Relaxed structures from a DFT study of K on Zr's site in ZrO2 (P21/c)

They can include metastable forms and reference structures, such as a clean host or a free molecule. Learned potentials proposed many of the starting structures, and made any amorphous part.

A periodic cell (KO96Zr47, charge -2, atomic moments summing to 0.9 μB), relaxed in r2SCAN:
144
Lattice="-4.2916 10.4506 -5.2504 -4.2916 -10.4506 -5.2504 -6.8758 0 10.5295" pbc="T T T"
K -7.562 0.051 -9.008
O -8.942 -1.512 -7.691
O -6.933 -4.377 -7.053
Zr -10.311 -0.207 -6.789
O -6.884 0.855 -6.756
Zr -8.121 -2.847 -6.357
Zr -8.121 2.365 -6.345
O -6.352 -1.785 -6.113
O -6.364 3.487 -6.066
O -4.637 -9.086 -5.496
O -4.53 -3.947 -5.368
O -4.527 6.434 -5.361
O -9.693 1.252 -5.289
O -4.49 1.297 -5.302
O -9.19 -1.267 -5.111
O -7.362 -3.474 -4.402
O -7.378 6.967 -4.426
O -7.415 1.83 -4.318
Zr -5.629 -2.394 -4.154
Zr -5.642 8.058 -4.16
Zr -5.556 -7.695 -4.137
Zr -10.763 -2.386 -4.143
Zr -5.64 2.839 -4.131
Zr -8.507 -5.03 -3.719
Zr -3.384 -5.007 -3.723
Zr -8.544 0.227 -3.707
Zr -3.373 0.233 -3.699
Zr -8.545 5.446 -3.726
Zr -3.391 5.43 -3.729
O -6.791 -0.838 -3.472
O -6.779 -6.113 -3.444
O -11.942 -0.864 -3.416
O -6.797 4.389 -3.444
O -4.97 6.494 -2.759
O -10.094 -3.887 -2.736
O -4.971 -3.875 -2.745
O -10.128 1.345 -2.689
O -4.981 1.347 -2.72
O -5.109 -9.013 -2.591
O -4.419 -6.546 -2.52
O -9.624 -1.35 -2.503
O -4.498 -1.341 -2.514
O -9.61 3.877 -2.506
O -4.477 3.866 -2.511
O -7.78 -4.393 -1.787
O -2.641 -4.343 -1.797
O -12.944 0.839 -1.752
O -7.811 0.833 -1.755
O -2.66 0.87 -1.802
O -7.796 6.091 -1.785
Zr -6.032 -5.471 -1.533
Zr -11.205 -0.227 -1.491
Zr -6.05 -0.207 -1.52
Zr -6.051 5.012 -1.524
Zr -8.939 -2.835 -1.115
Zr -3.838 -2.823 -1.099
Zr -8.973 2.393 -1.076
Zr -3.808 2.401 -1.082
Zr -8.956 7.637 -1.082
O -7.219 -6.991 -0.813
O -12.393 -1.764 -0.796
O -7.213 -1.776 -0.847
O -2.211 -1.677 -0.812
O -7.224 3.458 -0.829
O -2.107 3.504 -0.823
O -7.25 8.718 -0.786
O -10.515 -3.99 -0.116
O -5.414 -3.966 -0.107
O -10.549 1.262 -0.071
O -5.4 1.27 -0.103
O -10.543 6.514 -0.089
O -5.392 6.49 -0.111
O -10.037 -6.498 0.131
O -4.905 -6.493 0.114
O -10.024 -1.294 0.1
O -4.939 -1.26 0.125
O -10.016 3.985 0.124
O -4.914 3.961 0.118
O -8.234 -3.467 0.84
O -3.08 1.76 0.841
O -13.367 2.022 0.835
O -8.216 6.978 0.85
O -8.215 -8.686 0.858
O -13.4 -3.408 0.89
O -8.23 1.755 0.85
Zr -11.572 -2.525 1.041
Zr -6.465 -7.628 1.118
Zr -6.494 -2.39 1.111
Zr -6.484 2.824 1.105
Zr -11.649 2.858 1.112
Zr -9.443 0.232 1.548
Zr -4.245 0.22 1.533
Zr -9.365 -5.039 1.552
Zr -9.401 5.455 1.558
O -7.621 -6.057 1.789
O -7.679 -0.853 1.798
O -2.541 -0.859 1.801
O -7.653 4.366 1.805
O -12.754 4.474 1.798
O -12.234 -0.774 1.851
O -10.953 -3.892 2.532
O -5.815 -3.869 2.519
O -5.838 1.347 2.517
O -10.968 6.607 2.541
O -10.949 1.412 2.594
O -5.356 -1.347 2.744
O -5.328 3.867 2.742
O -10.463 9.122 2.71
O -10.479 -6.57 2.764
O -10.415 -1.331 2.783
O -10.468 3.926 2.786
O -8.634 -4.357 3.474
O -3.54 0.827 3.481
O -8.646 0.872 3.468
O -8.637 6.077 3.488
Zr -6.875 -5.43 3.745
Zr -6.918 -0.206 3.728
Zr -6.908 4.991 3.719
Zr -12.074 -5.462 3.762
Zr -12.074 5.004 3.759
Zr -12.08 -0.147 3.872
Zr -9.809 -8.059 4.219
Zr -9.821 -2.853 4.193
Zr -9.817 2.421 4.184
Zr -4.662 2.382 4.159
Zr -9.876 7.642 4.159
O -8.022 -6.957 4.365
O -8.102 -1.735 4.442
O -8.061 3.466 4.44
O -6.239 1.27 5.14
O -11.073 9.004 5.197
O -10.927 -6.455 5.381
O -10.924 -1.251 5.413
O -5.771 -1.255 5.364
O -10.906 3.938 5.407
O -9.088 -3.446 6.098
O -9.048 1.747 6.107
Zr -7.334 -2.373 6.369
Zr -7.315 2.824 6.382
Zr -5.1 0.221 6.792
O -8.524 -0.863 7.084
O -8.502 4.373 7.061
O -6.659 1.334 7.746
Zr -7.768 -0.208 9.018

A periodic cell (KO96Zr47, atomic moments summing to 0.9 μB), relaxed in r2SCAN:
144
Lattice="-4.2916 10.4506 -5.2504 -4.2916 -10.4506 -5.2504 -6.8758 0 10.5295" pbc="T T T"
K -7.638 0.063 -9.115
O -8.933 -1.477 -7.703
O -6.557 1.285 -7.189
O -6.915 -4.314 -7.085
Zr -10.34 -0.208 -6.784
Zr -8.138 -2.824 -6.371
Zr -8.234 2.497 -6.324
O -6.411 -1.609 -6.09
O -6.454 3.59 -5.999
O -4.546 -9.045 -5.518
O -4.531 -3.965 -5.363
O -4.496 1.227 -5.371
O -4.54 6.413 -5.357
O -9.716 1.276 -5.286
O -9.202 -1.254 -5.115
O -7.307 1.629 -4.574
O -7.342 -3.484 -4.457
O -7.368 6.919 -4.441
Zr -5.64 -2.375 -4.156
Zr -5.639 2.814 -4.166
Zr -5.659 8.053 -4.154
Zr -5.59 -7.658 -4.128
Zr -10.773 -2.368 -4.138
Zr -8.53 -5.004 -3.743
Zr -3.404 -4.99 -3.722
Zr -8.552 0.215 -3.718
Zr -3.387 0.215 -3.716
Zr -8.549 5.436 -3.694
Zr -3.405 5.432 -3.747
O -6.815 -6.114 -3.44
O -6.835 -0.899 -3.416
O -11.951 -0.838 -3.405
O -6.863 4.268 -3.392
O -4.971 1.336 -2.751
O -4.979 6.497 -2.759
O -10.112 -3.877 -2.746
O -4.98 -3.85 -2.746
O -10.127 1.336 -2.684
O -5.055 -8.989 -2.567
O -4.494 -6.473 -2.499
O -9.641 -1.337 -2.493
O -4.501 -1.33 -2.522
O -9.659 3.862 -2.469
O -4.479 3.866 -2.522
O -7.797 -4.339 -1.823
O -2.621 -4.314 -1.833
O -7.765 0.905 -1.834
O -2.625 0.907 -1.847
O -7.78 6.097 -1.801
O -13.002 0.859 -1.677
Zr -6.096 -5.423 -1.527
Zr -11.236 -0.215 -1.479
Zr -6.054 -0.223 -1.519
Zr -6.045 4.994 -1.525
Zr -8.973 -2.815 -1.104
Zr -3.843 -2.827 -1.101
Zr -8.953 2.377 -1.082
Zr -3.804 2.398 -1.106
Zr -8.963 7.614 -1.085
O -7.25 -6.95 -0.774
O -12.39 -1.769 -0.811
O -7.247 -1.739 -0.804
O -2.251 -1.64 -0.786
O -7.249 3.486 -0.792
O -2.1 3.532 -0.803
O -7.259 8.723 -0.781
O -12.442 3.359 -0.626
O -10.513 -3.972 -0.121
O -5.414 -3.972 -0.098
O -10.57 1.278 -0.055
O -5.38 1.276 -0.122
O -10.534 6.468 -0.086
O -5.393 6.504 -0.12
O -10.053 -6.491 0.122
O -4.931 -6.507 0.14
O -10.042 -1.275 0.119
O -4.94 -1.271 0.122
O -4.912 3.962 0.109
O -10.041 3.957 0.16
O -8.208 -3.503 0.837
O -8.21 1.727 0.826
O -3.042 1.728 0.808
O -8.237 -8.701 0.863
O -13.399 -3.452 0.852
O -8.215 6.989 0.851
Zr -6.513 -7.647 1.146
Zr -11.62 -2.43 1.105
Zr -6.475 -2.413 1.118
Zr -6.472 2.828 1.107
Zr -11.479 2.87 1.198
Zr -9.392 -5.007 1.524
Zr -9.36 0.182 1.539
Zr -4.247 0.217 1.519
Zr -9.363 5.476 1.568
O -7.623 -0.869 1.807
O -2.548 -0.868 1.819
O -12.785 4.364 1.829
O -7.654 4.353 1.811
O -7.712 -6.158 1.901
O -12.43 -0.83 1.87
O -13.456 2.113 2.26
O -10.95 -3.894 2.531
O -5.849 -3.924 2.545
O -5.824 1.34 2.504
O -10.963 6.579 2.545
O -10.872 1.354 2.554
O -10.527 -6.559 2.723
O -5.324 -1.376 2.745
O -5.326 3.876 2.738
O -10.261 -1.38 2.837
O -10.467 3.893 2.774
O -8.649 -4.432 3.49
O -8.604 0.853 3.471
O -3.525 0.861 3.461
O -8.637 6.068 3.474
Zr -11.855 -0.326 3.738
Zr -6.884 -0.231 3.737
Zr -6.893 5.012 3.724
Zr -6.935 -5.494 3.786
Zr -12.108 -5.421 3.753
Zr -12.085 5.011 3.773
Zr -9.942 -8.001 4.035
Zr -9.768 -2.885 4.196
Zr -9.795 2.375 4.184
Zr -4.675 2.39 4.153
Zr -9.859 7.627 4.17
O -8.079 3.477 4.432
O -8.037 -1.786 4.456
O -6.237 1.262 5.125
O -11.105 8.976 5.172
O -10.879 -6.507 5.399
O -10.881 -1.324 5.401
O -5.745 -1.269 5.374
O -10.93 3.9 5.386
O -9.042 -3.518 6.098
O -9.055 1.717 6.074
Zr -7.352 2.838 6.331
Zr -7.317 -2.396 6.375
Zr -5.113 0.2 6.782
O -8.542 -0.907 7.098
O -8.538 4.355 7.069
O -6.68 1.347 7.701
O -6.178 -1.33 7.957
Zr -7.786 -0.237 8.993

A periodic cell (KO48Zr23, charge +1), relaxed in HSE06:
72
Lattice="6.0144 -5.2253 -5.2696 6.0144 5.2253 -5.2696 3.4302 0 10.5104" pbc="T T T"
O 8.486 0.839 -7.054
Zr 10.28 -0.24 -6.911
O 9.047 -1.796 -5.939
O 11.01 1.156 -5.381
O 6.183 -1.174 -5.226
O 11.457 -1.272 -5.125
O 6.881 -3.468 -4.607
O 8.034 1.791 -4.452
Zr 9.884 2.515 -4.465
Zr 4.76 -2.41 -4.096
Zr 10 -2.255 -4.144
Zr 6.875 0.197 -3.777
Zr 12.156 0.248 -3.708
O 8.63 -0.929 -3.441
O 5.341 1.258 -2.775
O 10.602 1.428 -2.769
O 5.114 -3.788 -2.582
O 5.887 -1.327 -2.561
O 10.989 -1.252 -2.523
O 5.675 3.732 -2.497
O 7.709 0.932 -1.896
O 12.942 0.954 -1.863
O 7.821 -4.212 -1.833
O 2.529 0.908 -1.772
Zr 4.266 -0.238 -1.538
Zr 9.372 -0.195 -1.542
Zr 6.529 -2.863 -1.199
Zr 6.483 2.372 -1.151
O 8.196 -1.655 -0.803
O 8.162 3.579 -0.835
O 2.956 -1.657 -0.727
O 4.885 1.277 -0.118
O 10.078 1.299 -0.143
O 5.391 -1.327 0.054
O 10.499 -1.228 0.111
O 7.291 -3.53 0.739
O 7.262 1.701 0.725
O 12.446 1.665 0.774
Zr 8.978 2.818 1.048
Zr 8.931 -2.343 1.079
K 1.548 -0.403 1.422
Zr 11.195 0.228 1.521
Zr 6.046 0.279 1.466
O 7.688 -0.904 1.837
O 12.816 -0.981 1.866
O 7.771 4.272 1.86
O 3.802 -1.135 2.189
O 9.669 -3.872 2.459
O 4.458 1.439 2.494
O 9.61 1.356 2.466
O 10.032 -1.293 2.697
O 10.121 3.87 2.681
O 5.062 -1.132 2.886
O 6.809 0.993 3.345
Zr 8.453 -0.188 3.722
Zr 8.564 4.92 3.678
Zr 10.775 -2.716 3.989
Zr 3.345 -0.054 3.961
Zr 10.689 2.384 4.09
Zr 5.698 -2.882 4.227
Zr 5.627 2.445 4.164
O 7.255 -1.637 4.508
O 7.196 3.627 4.498
O 9.199 -3.797 5.028
O 9.17 1.275 5.103
O 4.098 1.35 5.2
O 9.514 3.816 5.153
O 4.496 -1.238 5.429
O 6.431 1.664 6.012
Zr 8.095 2.829 6.324
Zr 5.243 0.217 6.819
O 6.917 -0.952 7.158

A periodic cell (KO48Zr23, net moment 1 μB), relaxed in HSE06:
72
Lattice="6.0144 -5.2253 -5.2696 6.0144 5.2253 -5.2696 3.4302 0 10.5104" pbc="T T T"
O 8.461 0.782 -7.066
Zr 10.216 -0.241 -6.808
Zr 7.309 2.388 -6.402
O 8.986 -1.89 -5.896
O 10.918 1.244 -5.345
O 6.315 -1.336 -5.139
O 11.406 -1.253 -5.134
O 8.047 1.777 -4.468
Zr 9.799 2.783 -4.189
Zr 4.731 -2.442 -4.14
Zr 9.981 -2.318 -4.126
Zr 6.906 0.21 -3.771
Zr 12.091 0.257 -3.757
O 8.701 -0.824 -3.469
O 8.01 -3.154 -3.032
O 5.335 1.281 -2.782
O 10.528 1.359 -2.749
O 5.206 -3.812 -2.574
O 5.8 -1.291 -2.546
O 10.979 -1.312 -2.526
O 5.611 3.735 -2.439
O 8.025 -3.939 -1.989
O 12.91 0.965 -1.953
O 7.701 0.942 -1.892
O 2.463 0.874 -1.784
Zr 4.189 -0.208 -1.563
Zr 14.562 -0.249 -1.584
Zr 9.38 -0.19 -1.55
Zr 6.475 2.377 -1.153
Zr 6.327 -2.741 -1.111
O 3.044 -1.763 -0.837
O 8.124 -1.632 -0.814
O 8.184 3.613 -0.848
O 4.902 1.277 -0.131
O 10.097 1.278 -0.149
O 5.374 -1.289 0.079
O 10.479 -1.279 0.086
O 7.295 -3.606 0.599
O 7.27 1.703 0.731
O 12.463 1.648 0.772
Zr 8.926 -2.394 0.997
Zr 8.962 2.839 1.051
K 0.915 0.017 1.392
Zr 6.09 0.217 1.491
Zr 11.198 0.214 1.498
O 7.753 -0.934 1.81
O 7.743 4.276 1.842
O 12.828 -0.971 1.878
O 2.993 -0.865 1.871
O 9.645 -3.88 2.37
O 4.582 1.365 2.477
O 9.631 1.36 2.456
O 10.051 -1.336 2.681
O 10.114 3.896 2.652
O 5.195 -1.344 2.821
O 6.877 0.947 3.374
Zr 3.608 -0.329 3.7
Zr 8.503 -0.226 3.72
Zr 10.659 -2.773 3.97
Zr 5.646 2.41 4.148
Zr 5.704 -2.868 4.164
O 7.366 -1.691 4.513
O 7.168 3.656 4.515
O 9.217 -3.845 4.95
O 4.095 1.239 5.072
O 9.197 1.165 5.118
O 9.493 3.718 5.116
O 4.557 -1.313 5.361
O 6.401 1.682 6.024
Zr 8.068 2.818 6.34
Zr 5.199 0.19 6.753
O 6.899 -0.92 7.084

A periodic cell (KO48Zr23, charge -1), relaxed in HSE06:
72
Lattice="6.0144 -5.2253 -5.2696 6.0144 5.2253 -5.2696 3.4302 0 10.5104" pbc="T T T"
O 8.45 0.762 -7.051
Zr 10.224 -0.245 -6.79
Zr 7.311 2.393 -6.404
O 8.974 -1.914 -5.895
O 10.965 1.218 -5.395
O 6.31 -1.32 -5.155
O 11.362 -1.289 -5.105
O 8.048 1.806 -4.478
Zr 9.848 2.778 -4.243
Zr 4.738 -2.447 -4.146
Zr 9.864 -2.35 -4.057
Zr 6.908 0.231 -3.779
Zr 12.084 0.242 -3.784
O 8.713 -0.734 -3.51
O 7.995 -3.118 -2.964
O 5.324 1.293 -2.778
O 10.536 1.365 -2.778
O 5.169 -3.81 -2.621
O 5.815 -1.285 -2.567
O 10.941 -1.331 -2.514
O 5.618 3.748 -2.432
O 7.971 -4.104 -1.918
O 7.679 0.949 -1.883
O 12.884 0.937 -1.94
O 2.458 0.852 -1.777
Zr 4.212 -0.228 -1.56
Zr 9.379 -0.164 -1.558
Zr 14.559 -0.246 -1.589
Zr 6.472 -2.79 -1.231
Zr 6.439 2.377 -1.127
O 3.053 -1.78 -0.873
O 8.16 -1.602 -0.801
O 8.163 3.597 -0.849
O 10.085 1.288 -0.166
O 4.881 1.253 -0.118
O 5.409 -1.303 0.042
O 10.502 -1.264 0.096
O 7.288 -3.572 0.645
O 7.262 1.694 0.739
O 12.44 1.668 0.772
Zr 8.933 -2.39 0.999
Zr 8.954 2.835 1.037
K 0.956 0.063 1.394
Zr 6.068 0.192 1.483
Zr 11.206 0.216 1.496
O 3.043 -0.875 1.814
O 7.768 -0.918 1.808
O 7.74 4.276 1.83
O 12.837 -0.959 1.871
O 9.644 -3.89 2.372
O 4.583 1.348 2.492
O 9.635 1.356 2.451
O 10.111 3.889 2.642
O 10.058 -1.348 2.68
O 5.202 -1.338 2.814
O 6.88 0.944 3.383
Zr 3.549 -0.307 3.678
Zr 8.506 -0.224 3.713
Zr 10.661 -2.786 3.976
Zr 5.699 -2.855 4.147
Zr 5.641 2.4 4.151
O 7.367 -1.7 4.49
O 7.182 3.641 4.503
O 9.197 -3.845 4.94
O 4.119 1.243 5.091
O 9.193 1.181 5.116
O 9.504 3.738 5.117
O 4.537 -1.304 5.347
O 6.41 1.694 6.038
Zr 8.079 2.835 6.341
Zr 5.206 0.189 6.749
O 6.911 -0.914 7.066

A periodic cell (KO48Zr23, charge -3), relaxed in HSE06:
72
Lattice="6.0144 -5.2253 -5.2696 6.0144 5.2253 -5.2696 3.4302 0 10.5104" pbc="T T T"
O 8.477 0.818 -7.069
Zr 10.292 -0.202 -6.835
Zr 7.327 2.403 -6.38
Zr 7.375 -2.834 -6.338
O 9.116 -1.717 -6.158
O 10.955 1.224 -5.341
O 6.257 -1.257 -5.158
O 11.436 -1.264 -5.146
O 8.111 -3.224 -4.492
O 8.06 1.799 -4.436
Zr 9.813 -2.371 -4.21
Zr 9.864 2.818 -4.171
Zr 6.917 0.213 -3.756
Zr 12.064 0.223 -3.736
O 8.702 -0.771 -3.482
O 5.338 1.264 -2.786
O 10.488 1.356 -2.736
O 5.163 -3.758 -2.605
O 5.88 -1.339 -2.544
O 10.957 -1.323 -2.513
O 5.635 3.698 -2.451
O 2.524 0.842 -1.813
O 7.652 0.855 -1.812
O 12.797 0.854 -1.828
Zr 4.261 -0.257 -1.561
Zr 14.561 -0.215 -1.563
O 7.711 -4.359 -1.536
Zr 9.391 -0.209 -1.541
Zr 6.486 -2.873 -1.111
Zr 6.453 2.367 -1.109
O 8.216 3.424 -0.852
O 3.07 -1.769 -0.835
O 8.235 -1.743 -0.838
O 4.907 1.246 -0.134
O 10.064 1.27 -0.128
O 5.402 -1.272 0.083
O 10.53 -1.257 0.114
O 7.221 1.745 0.826
O 12.374 1.762 0.812
O 7.194 -3.402 0.908
Zr 8.968 -2.397 1.087
Zr 8.957 2.828 1.062
K 0.9 0.107 1.484
Zr 6.041 0.198 1.539
Zr 11.212 0.227 1.519
O 12.935 -0.832 1.733
O 7.825 -0.828 1.778
O 7.793 4.366 1.778
O 2.973 -0.886 1.868
O 9.665 -3.904 2.439
O 4.508 1.367 2.505
O 9.621 1.364 2.488
O 10.098 -1.357 2.731
O 10.134 3.882 2.665
O 5.173 -1.364 2.771
O 6.825 0.89 3.433
Zr 3.358 -0.216 3.721
Zr 8.536 -0.234 3.719
Zr 5.612 2.4 4.14
Zr 5.652 -2.825 4.154
O 7.352 -1.712 4.446
O 7.24 3.537 4.419
O 9.081 -3.85 4.959
O 9.201 1.214 5.118
O 4.092 1.283 5.144
O 9.529 3.773 5.139
O 4.506 -1.261 5.352
O 6.394 1.725 6.058
Zr 8.097 2.831 6.32
Zr 8.165 -2.451 6.353
Zr 5.209 0.204 6.767
O 6.943 -0.898 7.06

A periodic cell (KO48Zr23, charge -2, net moment 1 μB), relaxed in HSE06:
72
Lattice="6.0144 -5.2253 -5.2696 6.0144 5.2253 -5.2696 3.4302 0 10.5104" pbc="T T T"
O 8.48 0.826 -7.068
Zr 10.293 -0.218 -6.864
Zr 7.305 2.403 -6.392
Zr 7.368 -2.829 -6.329
O 9.11 -1.715 -6.159
O 10.947 1.224 -5.356
O 6.225 -1.262 -5.163
O 11.438 -1.259 -5.158
O 8.104 -3.214 -4.48
O 8.049 1.837 -4.409
Zr 9.892 2.692 -4.264
Zr 9.805 -2.357 -4.209
Zr 6.899 0.202 -3.752
Zr 12.082 0.2 -3.733
O 8.699 -0.752 -3.491
O 5.332 1.26 -2.78
O 10.5 1.354 -2.746
O 5.196 -3.778 -2.622
O 5.885 -1.342 -2.551
O 10.959 -1.305 -2.515
O 5.649 3.697 -2.47
O 2.525 0.837 -1.794
O 7.644 0.851 -1.809
O 12.796 0.851 -1.821
Zr 4.265 -0.258 -1.557
Zr 14.569 -0.209 -1.551
O 7.717 -4.377 -1.537
Zr 9.381 -0.211 -1.542
Zr 6.501 -2.862 -1.131
Zr 6.459 2.375 -1.116
O 8.233 3.44 -0.867
O 3.057 -1.775 -0.825
O 8.241 -1.754 -0.842
O 4.91 1.25 -0.128
O 10.055 1.269 -0.128
O 5.41 -1.292 0.064
O 10.516 -1.258 0.121
O 12.362 1.748 0.799
O 7.216 1.754 0.824
O 7.183 -3.409 0.898
Zr 8.948 -2.389 1.107
Zr 8.958 2.822 1.069
K 1.008 0.049 1.482
Zr 6.014 0.234 1.519
Zr 11.199 0.211 1.529
O 12.924 -0.843 1.735
O 3.192 -0.799 1.84
O 7.768 -0.84 1.786
O 7.806 4.372 1.775
O 9.665 -3.897 2.46
O 4.499 1.404 2.533
O 9.604 1.356 2.489
O 5 -1.329 2.736
O 10.069 -1.348 2.733
O 10.13 3.874 2.672
O 6.792 0.88 3.429
Zr 8.506 -0.233 3.719
Zr 3.375 -0.151 3.844
Zr 5.611 2.421 4.148
Zr 5.638 -2.856 4.173
O 7.302 -1.715 4.427
O 7.246 3.533 4.412
O 9.087 -3.863 4.982
O 9.204 1.211 5.12
O 9.53 3.775 5.144
O 4.081 1.294 5.183
O 4.516 -1.255 5.374
O 6.394 1.721 6.057
Zr 8.098 2.825 6.318
Zr 8.164 -2.473 6.352
Zr 5.227 0.207 6.801
O 6.945 -0.913 7.074

A periodic cell (KO48Zr23, charge +1), relaxed in DD-RSH-CAM:
72
Lattice="6.0144 -5.2253 -5.2696 6.0144 5.2253 -5.2696 3.4302 0 10.5104" pbc="T T T"
O 8.497 0.852 -7.083
Zr 10.273 -0.235 -6.912
O 9.038 -1.786 -5.921
O 11.017 1.168 -5.386
O 6.166 -1.177 -5.212
O 11.445 -1.266 -5.112
O 6.88 -3.483 -4.644
O 8.058 1.753 -4.487
Zr 9.888 2.52 -4.463
Zr 4.756 -2.412 -4.095
Zr 10.002 -2.247 -4.135
Zr 6.879 0.195 -3.778
Zr 12.161 0.251 -3.71
O 8.623 -0.941 -3.417
O 5.355 1.251 -2.783
O 10.624 1.431 -2.78
O 5.13 -3.793 -2.586
O 5.876 -1.329 -2.554
O 10.975 -1.249 -2.512
O 5.652 3.721 -2.482
O 7.844 -4.179 -1.851
O 7.722 0.951 -1.916
O 12.954 0.962 -1.879
O 2.546 0.926 -1.797
Zr 4.263 -0.241 -1.538
Zr 9.365 -0.196 -1.536
Zr 6.534 -2.862 -1.199
Zr 6.486 2.368 -1.148
O 8.178 -1.633 -0.779
O 8.143 3.604 -0.81
O 2.949 -1.643 -0.709
O 10.092 1.305 -0.154
O 4.905 1.28 -0.127
O 5.377 -1.324 0.062
O 10.483 -1.228 0.121
O 7.311 -3.552 0.718
O 7.28 1.683 0.707
O 12.458 1.65 0.753
Zr 8.928 -2.342 1.081
Zr 8.975 2.821 1.053
K 1.518 -0.406 1.441
Zr 11.199 0.228 1.516
Zr 6.056 0.281 1.468
O 12.805 -0.995 1.883
O 7.677 -0.924 1.86
O 7.756 4.252 1.886
O 3.784 -1.151 2.213
O 9.69 -3.87 2.443
O 4.484 1.442 2.479
O 9.626 1.358 2.455
O 10.021 -1.291 2.709
O 10.111 3.874 2.69
O 5.046 -1.122 2.893
O 6.824 1.006 3.33
Zr 8.45 -0.192 3.729
Zr 8.557 4.911 3.683
Zr 10.782 -2.717 3.98
Zr 3.338 -0.051 3.964
Zr 10.694 2.382 4.089
Zr 5.708 -2.885 4.221
Zr 5.634 2.443 4.161
O 7.242 -1.622 4.526
O 7.182 3.638 4.52
O 9.191 -3.782 5.002
O 9.184 1.271 5.094
O 4.11 1.353 5.184
O 9.501 3.801 5.157
O 4.477 -1.233 5.439
O 6.443 1.645 5.992
Zr 8.086 2.823 6.327
Zr 5.246 0.215 6.816
O 6.909 -0.968 7.175

A periodic cell (KO48Zr23, net moment 1 μB), relaxed in DD-RSH-CAM:
72
Lattice="6.0144 -5.2253 -5.2696 6.0144 5.2253 -5.2696 3.4302 0 10.5104" pbc="T T T"
O 8.477 0.801 -7.091
Zr 10.218 -0.238 -6.812
Zr 7.307 2.39 -6.402
O 8.978 -1.883 -5.883
O 10.929 1.244 -5.349
O 6.302 -1.343 -5.131
O 11.393 -1.252 -5.122
O 8.062 1.748 -4.499
Zr 9.79 2.775 -4.197
Zr 4.728 -2.441 -4.139
Zr 9.979 -2.31 -4.123
Zr 6.909 0.205 -3.775
Zr 12.097 0.259 -3.76
O 8.699 -0.828 -3.458
O 8.021 -3.178 -3.038
O 5.347 1.278 -2.797
O 10.543 1.362 -2.756
O 5.219 -3.81 -2.575
O 5.79 -1.292 -2.537
O 10.966 -1.314 -2.517
O 5.603 3.732 -2.427
O 8.029 -3.933 -1.995
O 12.917 0.976 -1.965
O 7.707 0.956 -1.908
O 2.476 0.893 -1.807
Zr 14.553 -0.253 -1.577
Zr 4.184 -0.207 -1.566
Zr 9.372 -0.187 -1.551
Zr 6.479 2.375 -1.154
Zr 6.33 -2.737 -1.107
O 3.023 -1.736 -0.815
O 8.118 -1.622 -0.805
O 8.174 3.62 -0.814
O 10.111 1.277 -0.158
O 4.916 1.277 -0.141
O 5.36 -1.295 0.085
O 10.467 -1.279 0.092
O 7.303 -3.61 0.591
O 7.279 1.693 0.718
O 12.475 1.639 0.752
Zr 8.922 -2.387 0.995
Zr 8.956 2.841 1.055
K 0.911 0.017 1.39
Zr 6.095 0.216 1.49
Zr 11.206 0.218 1.494
O 7.748 -0.942 1.821
O 12.82 -0.98 1.891
O 2.958 -0.921 1.917
O 7.734 4.268 1.861
O 9.664 -3.868 2.357
O 9.649 1.365 2.448
O 4.59 1.362 2.463
O 10.04 -1.326 2.693
O 10.102 3.908 2.659
O 5.189 -1.328 2.834
O 6.888 0.961 3.353
Zr 3.602 -0.336 3.707
Zr 8.496 -0.225 3.722
Zr 10.662 -2.768 3.966
Zr 5.65 2.406 4.144
Zr 5.708 -2.865 4.16
O 7.359 -1.681 4.525
O 7.157 3.664 4.528
O 9.23 -3.846 4.935
O 4.113 1.24 5.066
O 9.213 1.157 5.105
O 9.48 3.707 5.121
O 4.544 -1.313 5.369
O 6.416 1.669 6.006
Zr 8.061 2.823 6.346
Zr 5.203 0.192 6.753
O 6.894 -0.934 7.099

A periodic cell (KO48Zr23, charge -1), relaxed in DD-RSH-CAM:
72
Lattice="6.0144 -5.2253 -5.2696 6.0144 5.2253 -5.2696 3.4302 0 10.5104" pbc="T T T"
O 8.467 0.785 -7.078
Zr 10.22 -0.243 -6.788
Zr 7.311 2.392 -6.405
O 8.964 -1.904 -5.877
O 10.98 1.221 -5.403
O 6.294 -1.324 -5.149
O 11.35 -1.284 -5.095
O 8.067 1.774 -4.509
Zr 9.844 2.772 -4.246
Zr 4.733 -2.445 -4.148
Zr 9.862 -2.342 -4.047
Zr 6.911 0.23 -3.782
Zr 12.089 0.246 -3.787
O 8.706 -0.74 -3.49
O 8.008 -3.126 -2.969
O 5.339 1.292 -2.79
O 10.551 1.364 -2.789
O 5.179 -3.804 -2.623
O 5.806 -1.284 -2.561
O 10.927 -1.334 -2.503
O 5.6 3.743 -2.418
O 12.895 0.953 -1.958
O 7.982 -4.092 -1.918
O 7.688 0.965 -1.9
O 2.473 0.873 -1.804
Zr 4.21 -0.229 -1.564
Zr 9.373 -0.163 -1.556
Zr 14.55 -0.25 -1.585
Zr 6.475 -2.789 -1.231
Zr 6.444 2.375 -1.126
O 3.037 -1.754 -0.851
O 8.153 -1.594 -0.794
O 8.155 3.602 -0.822
O 10.101 1.291 -0.178
O 4.897 1.25 -0.129
O 5.393 -1.306 0.051
O 10.487 -1.264 0.106
O 7.298 -3.58 0.63
O 7.273 1.68 0.724
O 12.454 1.654 0.749
Zr 8.929 -2.387 0.999
Zr 8.949 2.837 1.042
K 0.951 0.059 1.401
Zr 6.074 0.194 1.483
Zr 11.213 0.22 1.492
O 7.759 -0.931 1.822
O 7.729 4.265 1.849
O 12.826 -0.973 1.888
O 3.009 -0.928 1.858
O 9.66 -3.882 2.359
O 9.65 1.359 2.438
O 4.59 1.344 2.48
O 10.047 -1.341 2.691
O 10.097 3.898 2.652
O 5.194 -1.327 2.825
O 6.892 0.959 3.362
Zr 3.542 -0.312 3.684
Zr 8.501 -0.224 3.714
Zr 10.663 -2.782 3.969
Zr 5.705 -2.852 4.141
Zr 5.645 2.397 4.147
O 7.357 -1.685 4.505
O 7.168 3.653 4.521
O 9.211 -3.845 4.927
O 4.135 1.244 5.082
O 9.21 1.176 5.102
O 9.49 3.727 5.123
O 4.523 -1.304 5.358
O 6.425 1.675 6.014
Zr 8.069 2.834 6.343
Zr 5.208 0.191 6.747
O 6.902 -0.928 7.082
